Relaxed structures: Si6C5Sn

Hydrostatic pressure was applied to Si6C5Sn. The atoms and the lattice relaxed at each pressure.

Si6C5Sn (P3m1), unstable to distortion according to a learned potential, relaxed in rev-vdW-DF2 (VASP):
{"group": "P3m1", "cell": {"a": 2.946, "c": 20.538}, "sites": [["C", "1b", "1/3", "2/3", 0.1594], ["C", "1b", "1/3", "2/3", 0.2354], ["C", "1b", "1/3", "2/3", 0.7813], ["C", "1c", "2/3", "1/3", 0.361], ["C", "1c", "2/3", "1/3", 0.8048], ["Si", "1a", 0, 0, 0.0059], ["Si", "1a", 0, 0, 0.1227], ["Si", "1a", 0, 0, 0.3949], ["Si", "1b", "1/3", "2/3", 0.6861], ["Si", "1c", "2/3", "1/3", 0.2706], ["Si", "1c", "2/3", "1/3", 0.9009], ["Sn", "1a", 0, 0, 0.5271]]}

Si6C5Sn (P3m1), at 0.5 GPa, relaxed in r2SCAN+rVV10 (VASP):
{"group": "P3m1", "cell": {"a": 2.934, "c": 20.308}, "sites": [["C", "1b", "1/3", "2/3", 0.1568], ["C", "1b", "1/3", "2/3", 0.2345], ["C", "1b", "1/3", "2/3", 0.7836], ["C", "1c", "2/3", "1/3", 0.3602], ["C", "1c", "2/3", "1/3", 0.8076], ["Si", "1a", 0, 0, 0.0042], ["Si", "1a", 0, 0, 0.1213], ["Si", "1a", 0, 0, 0.3937], ["Si", "1b", "1/3", "2/3", 0.6881], ["Si", "1c", "2/3", "1/3", 0.2688], ["Si", "1c", "2/3", "1/3", 0.9045], ["Sn", "1a", 0, 0, 0.5265]]}

Si6C5Sn (P3m1), at 0.5 GPa, relaxed in rev-vdW-DF2 (VASP):
{"group": "P3m1", "cell": {"a": 2.937, "c": 20.753}, "sites": [["C", "1b", "1/3", "2/3", 0.164], ["C", "1b", "1/3", "2/3", 0.239], ["C", "1b", "1/3", "2/3", 0.7749], ["C", "1c", "2/3", "1/3", 0.3633], ["C", "1c", "2/3", "1/3", 0.798], ["Si", "1a", 0, 0, 0.012], ["Si", "1a", 0, 0, 0.1274], ["Si", "1a", 0, 0, 0.3969], ["Si", "1b", "1/3", "2/3", 0.6805], ["Si", "1c", "2/3", "1/3", 0.2739], ["Si", "1c", "2/3", "1/3", 0.8928], ["Sn", "1a", 0, 0, 0.5274]]}

Si6C5Sn (P3m1), at 1 GPa, relaxed in r2SCAN+rVV10 (VASP):
{"group": "P3m1", "cell": {"a": 2.931, "c": 20.232}, "sites": [["C", "1b", "1/3", "2/3", 0.1568], ["C", "1b", "1/3", "2/3", 0.2347], ["C", "1b", "1/3", "2/3", 0.7829], ["C", "1c", "2/3", "1/3", 0.3609], ["C", "1c", "2/3", "1/3", 0.807], ["Si", "1a", 0, 0, 0.0039], ["Si", "1a", 0, 0, 0.1212], ["Si", "1a", 0, 0, 0.3945], ["Si", "1b", "1/3", "2/3", 0.6871], ["Si", "1c", "2/3", "1/3", 0.2692], ["Si", "1c", "2/3", "1/3", 0.9042], ["Sn", "1a", 0, 0, 0.5276]]}

Si6C5Sn (P3m1), at 1 GPa, relaxed in rev-vdW-DF2 (VASP):
{"group": "P3m1", "cell": {"a": 2.938, "c": 20.398}, "sites": [["C", "1b", "1/3", "2/3", 0.1594], ["C", "1b", "1/3", "2/3", 0.2357], ["C", "1b", "1/3", "2/3", 0.7803], ["C", "1c", "2/3", "1/3", 0.3621], ["C", "1c", "2/3", "1/3", 0.8038], ["Si", "1a", 0, 0, 0.005], ["Si", "1a", 0, 0, 0.1223], ["Si", "1a", 0, 0, 0.3963], ["Si", "1b", "1/3", "2/3", 0.6845], ["Si", "1c", "2/3", "1/3", 0.2712], ["Si", "1c", "2/3", "1/3", 0.9004], ["Sn", "1a", 0, 0, 0.5291]]}

Si6C5Sn (P3m1), at 1.5 GPa, relaxed in r2SCAN+rVV10 (VASP):
{"group": "P3m1", "cell": {"a": 2.928, "c": 20.144}, "sites": [["C", "1b", "1/3", "2/3", 0.1567], ["C", "1b", "1/3", "2/3", 0.235], ["C", "1b", "1/3", "2/3", 0.7822], ["C", "1c", "2/3", "1/3", 0.3617], ["C", "1c", "2/3", "1/3", 0.8062], ["Si", "1a", 0, 0, 0.0034], ["Si", "1a", 0, 0, 0.121], ["Si", "1a", 0, 0, 0.3954], ["Si", "1b", "1/3", "2/3", 0.6859], ["Si", "1c", "2/3", "1/3", 0.2696], ["Si", "1c", "2/3", "1/3", 0.9039], ["Sn", "1a", 0, 0, 0.5289]]}

Si6C5Sn (P3m1), at 1.5 GPa, relaxed in rev-vdW-DF2 (VASP):
{"group": "P3m1", "cell": {"a": 2.935, "c": 20.309}, "sites": [["C", "1b", "1/3", "2/3", 0.1594], ["C", "1b", "1/3", "2/3", 0.2359], ["C", "1b", "1/3", "2/3", 0.7796], ["C", "1c", "2/3", "1/3", 0.3628], ["C", "1c", "2/3", "1/3", 0.803], ["Si", "1a", 0, 0, 0.0046], ["Si", "1a", 0, 0, 0.1221], ["Si", "1a", 0, 0, 0.3972], ["Si", "1b", "1/3", "2/3", 0.6833], ["Si", "1c", "2/3", "1/3", 0.2716], ["Si", "1c", "2/3", "1/3", 0.9001], ["Sn", "1a", 0, 0, 0.5304]]}
